Relaxed structures: Gd3CeO4

Hydrostatic pressure was applied to Gd3CeO4. The atoms and the lattice relaxed at each pressure.

Gd3CeO4 (Amm2), at 5 GPa, spin-polarized, relaxed in PBE:
{"group": "Amm2", "cell": {"a": 3.768, "b": 7.545, "c": 10.663}, "sites": [["Ce", "2b", 0.5, 0, 0.0004], ["Gd", "2b", 0.5, 0, 0.5008], ["Gd", "4d", 0, 0.2486, 0.7498], ["O", "2a", 0, 0, 0.3721], ["O", "2a", 0, 0, 0.8766], ["O", "4e", 0.5, 0.2464, 0.1253]]}

Gd3CeO4 (Amm2), at 10 GPa, spin-polarized, relaxed in PBE:
{"group": "Amm2", "cell": {"a": 3.718, "b": 7.444, "c": 10.52}, "sites": [["Ce", "2b", 0.5, 0, 0.0004], ["Gd", "2b", 0.5, 0, 0.5008], ["Gd", "4d", 0, 0.2487, 0.7498], ["O", "2a", 0, 0, 0.3723], ["O", "2a", 0, 0, 0.8762], ["O", "4e", 0.5, 0.247, 0.1254]]}

Gd3CeO4 (Amm2), at 15 GPa, spin-polarized, relaxed in PBE:
{"group": "Amm2", "cell": {"a": 3.674, "b": 7.357, "c": 10.395}, "sites": [["Ce", "2b", 0.5, 0, 0.0004], ["Gd", "2b", 0.5, 0, 0.5007], ["Gd", "4d", 0, 0.2489, 0.7498], ["O", "2a", 0, 0, 0.3725], ["O", "2a", 0, 0, 0.8757], ["O", "4e", 0.5, 0.2474, 0.1255]]}
